In3Au5Se4 (C2/m)

This crystal was derived from In3Cu5O4 (C2/m; itself made from Cu2O by substitution) by replacing Cu by Ag, then replacing Ag by Au, then replacing O by Se.

How was it computed?
VASP relaxed the cell in PBE, with PBE PAW potentials (Se, In_d, Au), a 520 eV cutoff, Gaussian smearing of 0.1 eV. That geometry also served for LAK (VASP). A copy was also relaxed with the machine-learned potential MACE-MPA-0.

Computing times, on virtual CPUs of a shared server
Method | k-points | One run
PBE (VASP) | 5×5×5 | 2.9 min on 6 CPUs
LAK (VASP) | 5×5×5 | 7.4 min on 12 CPUs
MACE-MPA-0 | n/a | under 1 s on 1 CPU
One run is the wall time to compute the 12-atom cell from scratch, at fixed geometry with those k-points, plus any analysis of its bands, orbitals and charges, which differs between methods.

The cell's proportions changed by 56% as it relaxed. A machine-learned potential finds that this structure, once disturbed, distorts and gains at least 77 meV per atom. The density of states is a broadened average over interpolated bands, and can be 20% or more from the value at the Fermi level itself. The orbitals' densities at the program's own Fermi level add up to more than the PBE density of states. Two such values in three are over 10% too low, and some by half.

Where are the atoms?
{"space_group": "C2/m (No. 12)", "abc_angstrom": [16.63, 5.969, 6.592], "angles": [90, 94.58, 90], "sites": [["Se", "4i", 0.1097, 0, 0.2752], ["Se", "4i", 0.3604, 0, 0.147], ["Au", "2a", 0, 0, 0], ["Au", "2c", 0, 0, 0.5], ["Au", "4e", 0.25, 0.25, 0], ["Au", "2b", 0, 0.5, 0], ["In", "4f", 0.25, 0.25, 0.5], ["In", "2d", 0, 0.5, 0.5]]}

What does the calculation predict?
Method | Formation energy (eV/atom) | Volume per atom (Å³) | Bulk modulus (GPa) | Density of states within 0.4 eV of E_F (states/eV per atom)
PBE | −0.076 | 27.18 | n/a | 0.17
MACE-MPA-0 | −0.064 | 27.86 | 25 | n/a
LAK | n/a | n/a | n/a | 0.11

It has no band gap in PBE.

What is known of its stability?
At 0 K, MACE-MPA-0 finds it unstable, with imaginary vibration at the zone centre (down to 53i cm⁻¹).